Cu4In3Sb (Cmmm)

This crystal was modelled from Au4Sn3Sb (I4/mmm) by replacing Sn by In, then rearranging the In and Sb atoms into a pattern of space group Cmmm, then replacing Au by Cu.

How was it computed?
VASP relaxed the cell in r2SCAN, with PBE PAW potentials (Cu, In_d, Sb), a 500 eV cutoff, Gaussian smearing of 0.1 eV. A copy was also relaxed with PBEsol (VASP) and the machine-learned potential PET-OMat-S.

Computing times, on virtual CPUs of a shared AMD EPYC server
Method | k-points | One run
r2SCAN (VASP) | 7×7×9 | 4.2 min on 12 CPUs
PBEsol (VASP) | 7×7×9 | 3.3 min on 2 CPUs
PET-OMat-S | n/a | under 1 s on 1 CPU
One run is the wall time to compute the 8-atom cell from scratch, at fixed geometry with those k-points, plus any analysis of its bands, orbitals and charges, which differs between methods.

A machine-learned potential finds that this structure, once disturbed, distorts and gains at least 135 meV per atom. In a related crystal, the density of states at E_F still moved on a denser k-mesh. The density of states is a broadened average over interpolated bands, and can be 20% or more from the value at the Fermi level itself.

What does the calculation predict?
Property | r2SCAN | PBEsol | PET-OMat-S
Formation energy (eV/atom) | 0.214 | 0.217 | 0.204
Volume per atom (Å³) | 19.34 | 18.74 | 19.86
Density of states at E_F (states/eV per atom) | 0.36 | 0.36 | n/a

It has no band gap in r2SCAN.

What is known of its stability?
At 0 K, PET-OMat-S finds it unstable, with imaginary vibration at the zone centre (down to 41i cm⁻¹). In r2SCAN it is unstable against its elements.

Where are the atoms?
The crystal is orthorhombic (Cmmm). Its primitive cell in extended XYZ format, in Å:
8
Lattice="-2.2468 2.2468 -5.6644 -2.2468 2.2468 5.6644 3.0393 3.0393 0" pbc="T T T"
In 0 0 0
In -2.247 2.247 0
In 0.396 2.643 2.832
Sb 0.396 2.643 -2.832
Cu 0.396 2.643 -0.14
Cu -1.851 4.89 0.14
Cu -2.28 2.28 -2.832
Cu -2.214 2.214 2.832